Crystal record: Ti3Cu4Si4 (Immm)

This crystal was built from Hf3Cu4Si4 (Immm) by replacing Hf by Ti.

How was it computed?
We optimised the atoms and lattice with plane-wave r2SCAN in VASP, keeping the symmetry. We then ran SOGGA11 (VASP) on the result. For comparison we relaxed it with PBEsol (Quantum ESPRESSO) and the machine-learned potential PET-OMAD-S.

Computing times, on virtual CPUs of a shared AMD EPYC server
Method | k-points | One run
r2SCAN (VASP) | 8×8×8 | not given
r2SCAN (GPAW) | 8×8×8 | 12 min on 8 CPUs
PBEsol (Quantum ESPRESSO) | 8×8×8 | not given
SOGGA11 (VASP) | 8×8×8 | not given
PET-OMAD-S | n/a | under 1 s on 1 CPU
One run is the wall time to compute the 11-atom cell from scratch, at fixed geometry with those k-points, plus any analysis of its bands, orbitals and charges, which differs between methods.

SOGGA11 is a GGA of the Minnesota family, which keeps the gradient expansion to second order and was otherwise fitted to molecules. The density of states is a broadened average over interpolated bands, and can be 20% or more from the value at the Fermi level itself.

Where are the atoms?
The crystal is orthorhombic, Immm (No. 71), with a = 3.762 Å, b = 6.324 Å, c = 12.520 Å. Its sites are Si 4h (0, 0.192, 1/2), 4i (0, 0, 0.2174); Cu 8l (0, 0.304, 0.3274); Ti 2a (0, 0, 0), 4j (0, 1/2, 0.1195).

What does the calculation predict?
Method | Formation energy (eV/atom) | Volume per atom (Å³) | Bulk modulus (GPa) | Density of states within 0.4 eV of E_F (states/eV per atom)
r2SCAN | −0.452 | 13.54 | n/a | 0.54
PBEsol | −0.500 | 13.33 | n/a | 0.57
PET-OMAD-S | −0.508 | 13.35 | 146 | n/a
SOGGA11 | n/a | n/a | n/a | 0.59

It has no band gap in r2SCAN, and the states at the Fermi level are mainly Ti d.

What is known of its stability?
At 0 K, PET-OMAD-S finds it unstable, with imaginary vibration in a supercell of 44 atoms (down to 30i cm⁻¹).